Crystal record: Hf6ZrTi2 (P6/mmm)

The starting structure is a calculated one from the Alexandria database (agm005811481).

Our DFT code relaxed the cell in r2SCAN, with our DFT code's soft PAW datasets, plane waves to 500 eV, Gaussian smearing of 0.1 eV. That geometry also served for the hybrid HSE06 (our DFT code). A copy was also relaxed with PBEsol (our DFT code) and the machine-learned potential MACE-MPA-0.

Computing times, on virtual CPUs of a shared Intel Xeon server
Method | k-points | One run
r2SCAN (our DFT code) | 8×8×4 | 4 min on 1 CPU
r2SCAN (VASP) | 8×8×4 | not given
PBEsol (our DFT code) | 8×8×4 | 2 min on 1 CPU
HSE06 (our DFT code) | 8×8×4 | 2.4 min on 12 CPUs
HSEsol (our DFT code) | 8×8×4 | 2.7 min on 12 CPUs
MACE-MPA-0 | n/a | under 1 s on 1 CPU
One run is the wall time to compute the 9-atom cell from scratch, at fixed geometry with those k-points, plus any analysis of its bands, orbitals and charges, which differs between methods.

HSE06 tends to make a metal's bands too wide and its moments too large, so a GGA is often nearer to measurement. The density of states is a broadened average over interpolated bands, and can be 20% or more from the value at the Fermi level itself.

Hexagonal, P6/mmm (No. 191), with a = 4.904 Å, c = 9.173 Å
Ti 2d (1/3, 2/3, 1/2)
Zr 1a (0, 0, 0)
Hf 2e (0, 0, 0.338), 4h (1/3, 2/3, 0.173)

Property | r2SCAN | HSE06 | PBEsol | MACE-MPA-0
Formation energy (eV/atom) | 0.053 | n/a | 0.053 | 0.054
Volume per atom (Å³) | 21.23 | n/a | 20.55 | 21.33
Bulk modulus (GPa) | n/a | n/a | 113 | 125
Density of states at E_F (states/eV per atom) | 0.80 | 0.55 | 0.92 | n/a
Shear modulus (GPa) | n/a | n/a | 58 | 61
Debye temperature from elasticity (K) | n/a | n/a | 275 | 283
Highest phonon at Γ (cm⁻¹) | n/a | n/a | 224 | 182

It has no band gap in r2SCAN, and the states at the Fermi level are mainly Hf d and Ti d. It has none in HSE06 or HSEsol either.

At 0 K, PBEsol finds no imaginary vibration at the zone centre. In r2SCAN it is unstable against its elements.